Relaxed structures: CuInTe2

In CuInTe2, one In atom in 8 was replaced by Zn, Sn or Hg. All runs used one cell of 32 atoms, in which the atoms and the lattice relaxed.

Zn substituting for In in CuInTe2 (I-42d), 1 in 8, relaxed in PBE (VASP):
{"group": "I-4", "cell": {"a": 8.835, "c": 25.219}, "sites": [["Cu", "4e", 0, 0, 0.251], ["Cu", "4f", 0, 0.5, 0.5014], ["Cu", "8g", 0.2449, 0.2495, 0.8764], ["In", "2b", 0, 0, 0.5], ["In", "2c", 0, 0.5, 0.25], ["In", "2d", 0, 0.5, 0.75], ["In", "8g", 0.2435, 0.7505, 0.8772], ["Te", "8g", 0.0175, 0.7667, 0.6864], ["Te", "8g", 0.0177, 0.7687, 0.1873], ["Te", "8g", 0.0178, 0.2689, 0.4374], ["Te", "8g", 0.0184, 0.2555, 0.9416], ["Zn", "2a", 0, 0, 0]]}

Sn substituting for In in CuInTe2 (I-42d), 1 in 8, relaxed in PBE (VASP):
{"group": "I-4", "cell": {"a": 8.933, "c": 25.292}, "sites": [["Cu", "4e", 0, 0, 0.2485], ["Cu", "4f", 0, 0.5, 0.0014], ["Cu", "8g", 0.2481, 0.75, 0.6255], ["In", "2b", 0, 0, 0.5], ["In", "2c", 0, 0.5, 0.25], ["In", "2d", 0, 0.5, 0.75], ["In", "8g", 0.2475, 0.249, 0.6257], ["Sn", "2a", 0, 0, 0], ["Te", "8g", 0.0169, 0.2774, 0.9358], ["Te", "8g", 0.0171, 0.7665, 0.1869], ["Te", "8g", 0.0175, 0.2661, 0.4371], ["Te", "8g", 0.0178, 0.7692, 0.6888]]}

Hg substituting for In in CuInTe2 (I-42d), 1 in 8, relaxed in PBE (VASP):
{"group": "I-4", "cell": {"a": 8.873, "c": 25.338}, "sites": [["Cu", "4e", 0, 0, 0.2484], ["Cu", "4f", 0, 0.5, 0.5009], ["Cu", "8g", 0.2469, 0.7493, 0.6252], ["Hg", "2a", 0, 0, 0], ["In", "2b", 0, 0, 0.5], ["In", "2c", 0, 0.5, 0.25], ["In", "2d", 0, 0.5, 0.75], ["In", "8g", 0.2459, 0.748, 0.8761], ["Te", "8g", 0.0167, 0.7697, 0.6884], ["Te", "8g", 0.0174, 0.268, 0.4375], ["Te", "8g", 0.0175, 0.7666, 0.1866], ["Te", "8g", 0.02, 0.2683, 0.9375]]}
